Relaxed structures: BeHgSn2As4

In BeHgSn2As4, every Sn atom was replaced by Ge or Pb. Each began in the structure of BeHgSn2As4, and the atoms and the lattice relaxed within its symmetry.

BeHgSn2As4 (I-42m), relaxed in HSEsol:
{"group": "I-42m", "cell": {"a": 5.828, "c": 11.428}, "sites": [["As", "8i", 0.2242, 0.2242, 0.8882], ["Be", "2a", 0, 0, 0], ["Hg", "2b", 0, 0, 0.5], ["Sn", "4d", 0, 0.5, 0.25]]}

BeHgGe2As4 (I-42m), relaxed in HSEsol:
{"group": "I-42m", "cell": {"a": 5.587, "c": 11.114}, "sites": [["As", "8i", 0.2245, 0.2245, 0.8791], ["Be", "2a", 0, 0, 0], ["Ge", "4d", 0, 0.5, 0.25], ["Hg", "2b", 0, 0, 0.5]]}

BeHgPb2As4 (I-42m), relaxed in PBEsol:
{"group": "I-42m", "cell": {"a": 5.996, "c": 11.586}, "sites": [["As", "8i", 0.2237, 0.2237, 0.8958], ["Be", "2a", 0, 0, 0], ["Hg", "2b", 0, 0, 0.5], ["Pb", "4d", 0, 0.5, 0.25]]}

BeHgPb2As4 (I-42m), relaxed in HSE06:
{"group": "I-42m", "cell": {"a": 6.009, "c": 11.645}, "sites": [["As", "8i", 0.2239, 0.2239, 0.8936], ["Be", "2a", 0, 0, 0], ["Hg", "2b", 0, 0, 0.5], ["Pb", "4d", 0, 0.5, 0.25]]}

BeHgPb2As4 (I-42m), relaxed in HSEsol:
{"group": "I-42m", "cell": {"a": 5.947, "c": 11.535}, "sites": [["As", "8i", 0.2245, 0.2245, 0.8937], ["Be", "2a", 0, 0, 0], ["Hg", "2b", 0, 0, 0.5], ["Pb", "4d", 0, 0.5, 0.25]]}

BeHgPb2As4 (I-42m), held on the lattice of BeHgSn2As4, relaxed in r2SCAN:
{"group": "I-42m", "cell": {"a": 5.894, "c": 11.532}, "sites": [["As", "8i", 0.2228, 0.2228, 0.8947], ["Be", "2a", 0, 0, 0], ["Hg", "2b", 0, 0, 0.5], ["Pb", "4d", 0, 0.5, 0.25]]}

BeHgPb2As4 (I-42m), held on the lattice of BeHgSn2As4, relaxed in PBEsol:
{"group": "I-42m", "cell": {"a": 5.872, "c": 11.462}, "sites": [["As", "8i", 0.2228, 0.2228, 0.896], ["Be", "2a", 0, 0, 0], ["Hg", "2b", 0, 0, 0.5], ["Pb", "4d", 0, 0.5, 0.25]]}

BeHgPb2As4 (I-42m), held on the lattice of BeHgSn2As4, relaxed in HSE06:
{"group": "I-42m", "cell": {"a": 5.882, "c": 11.527}, "sites": [["As", "8i", 0.223, 0.223, 0.8938], ["Be", "2a", 0, 0, 0], ["Hg", "2b", 0, 0, 0.5], ["Pb", "4d", 0, 0.5, 0.25]]}

BeHgPb2As4 (I-42m), held on the lattice of BeHgSn2As4, relaxed in HSEsol:
{"group": "I-42m", "cell": {"a": 5.827, "c": 11.43}, "sites": [["As", "8i", 0.2235, 0.2235, 0.8939], ["Be", "2a", 0, 0, 0], ["Hg", "2b", 0, 0, 0.5], ["Pb", "4d", 0, 0.5, 0.25]]}
